Relaxed structures: BaSnO3

Biaxial strain was applied to BaSnO3 in the (111) plane. Positive strain is tensile. The atoms and the rest of the lattice relaxed, so that the only stress is the imposed one.

BaSnO3 (Pm-3m), -1.5% biaxial strain in the (111) plane, relaxed in r2SCAN (VASP):
{"group": "R-3m", "cell": {"a": 5.761, "c": 7.231}, "sites": [["Ba", "3b", 0, 0, 0.5], ["O", "9d", 0, 0.5, 0.5], ["Sn", "3a", 0, 0, 0]]}

BaSnO3 (Pm-3m), -1.5% biaxial strain in the (111) plane, relaxed in PBE (Quantum ESPRESSO):
{"group": "R-3m", "cell": {"a": 5.824, "c": 7.309}, "sites": [["Ba", "3b", 0, 0, 0.5], ["O", "9d", 0, 0.5, 0.5], ["Sn", "3a", 0, 0, 0]]}

BaSnO3 (Pm-3m), +1.5% biaxial strain in the (111) plane, relaxed in r2SCAN (VASP):
{"group": "R-3m", "cell": {"a": 5.936, "c": 7.102}, "sites": [["Ba", "3b", 0, 0, 0.5], ["O", "9d", 0, 0.5, 0.5], ["Sn", "3a", 0, 0, 0]]}

BaSnO3 (Pm-3m), +1.5% biaxial strain in the (111) plane, relaxed in PBE (Quantum ESPRESSO):
{"group": "R-3m", "cell": {"a": 6.001, "c": 7.181}, "sites": [["Ba", "3b", 0, 0, 0.5], ["O", "9d", 0, 0.5, 0.5], ["Sn", "3a", 0, 0, 0]]}

BaSnO3 (Pm-3m), +3% biaxial strain in the (111) plane, relaxed in r2SCAN (VASP):
{"group": "R-3m", "cell": {"a": 6.024, "c": 7.046}, "sites": [["Ba", "3b", 0, 0, 0.5], ["O", "9d", 0, 0.5, 0.5], ["Sn", "3a", 0, 0, 0]]}

BaSnO3 (Pm-3m), +3% biaxial strain in the (111) plane, relaxed in PBE (Quantum ESPRESSO):
{"group": "R-3m", "cell": {"a": 6.09, "c": 7.133}, "sites": [["Ba", "3b", 0, 0, 0.5], ["O", "9d", 0, 0.5, 0.5], ["Sn", "3a", 0, 0, 0]]}

BaSnO3 (Pm-3m), +3% biaxial strain in the (111) plane, other dimensions held, relaxed in r2SCAN (VASP):
{"group": "R-3m", "cell": {"a": 6.024, "c": 7.163}, "sites": [["Ba", "3b", 0, 0, 0.5], ["O", "9d", 0, 0.5, 0.5], ["Sn", "3a", 0, 0, 0]]}

BaSnO3 (Pm-3m), +3% biaxial strain in the (111) plane, other dimensions held, relaxed in PBE (Quantum ESPRESSO):
{"group": "R-3m", "cell": {"a": 6.09, "c": 7.241}, "sites": [["Ba", "3b", 0, 0, 0.5], ["O", "9d", 0, 0.5, 0.5], ["Sn", "3a", 0, 0, 0]]}
